Relaxed structures: Nb4C3Si

The amount of Sb in Nb4C3Si was varied, by putting it in place of one Si atom in cells of 48 and 32 atoms. In each cell the atoms and the lattice relaxed.

Nb4C3Si (P63/mmc), relaxed in PBEsol (GPAW):
{"group": "P6_3/mmc", "cell": {"a": 3.151, "c": 22.876}, "sites": [["C", "2a", 0, 0, 0], ["C", "4f", "1/3", "2/3", 0.6128], ["Nb", "4e", 0, 0, 0.1641], ["Nb", "4f", "1/3", "2/3", 0.0571], ["Si", "2c", "1/3", "2/3", 0.25]]}

Sb substituting for Si in Nb4C3Si (P63/mmc), 16.7% Sb, relaxed in PBEsol (GPAW):
{"group": "P-62m", "cell": {"a": 5.467, "c": 23.103}, "sites": [["C", "2e", 0, 0, 0.1357], ["C", "4h", "1/3", "2/3", 0.1357], ["C", "6i", 0, 0.331, 0.359], ["C", "6i", 0, 0.6667, 0.2471], ["Nb", "2e", 0, 0, 0.3044], ["Nb", "4h", "1/3", "2/3", 0.3038], ["Nb", "6i", 0, 0.3332, 0.1907], ["Nb", "6i", 0, 0.6595, 0.4087], ["Nb", "6i", 0, 0.6666, 0.0852], ["Sb", "1b", 0, 0, 0.5], ["Si", "2d", "1/3", "2/3", 0.5], ["Si", "3f", 0, 0.3334, 0]]}

Sb substituting for Si in Nb4C3Si (P63/mmc), 25% Sb, relaxed in PBEsol (GPAW):
{"group": "P-6m2", "cell": {"a": 3.164, "c": 46.199}, "sites": [["C", "2g", 0, 0, 0.1301], ["C", "2g", 0, 0, 0.3767], ["C", "2h", "1/3", "2/3", 0.0741], ["C", "2h", "1/3", "2/3", 0.4324], ["C", "2i", "2/3", "1/3", 0.1857], ["C", "2i", "2/3", "1/3", 0.321], ["Nb", "2g", 0, 0, 0.0495], ["Nb", "2g", 0, 0, 0.211], ["Nb", "2g", 0, 0, 0.2958], ["Nb", "2g", 0, 0, 0.4576], ["Nb", "2h", "1/3", "2/3", 0.1584], ["Nb", "2h", "1/3", "2/3", 0.3483], ["Nb", "2i", "2/3", "1/3", 0.1015], ["Nb", "2i", "2/3", "1/3", 0.405], ["Sb", "1e", "2/3", "1/3", 0], ["Si", "1f", "2/3", "1/3", 0.5], ["Si", "2h", "1/3", "2/3", 0.2534]]}
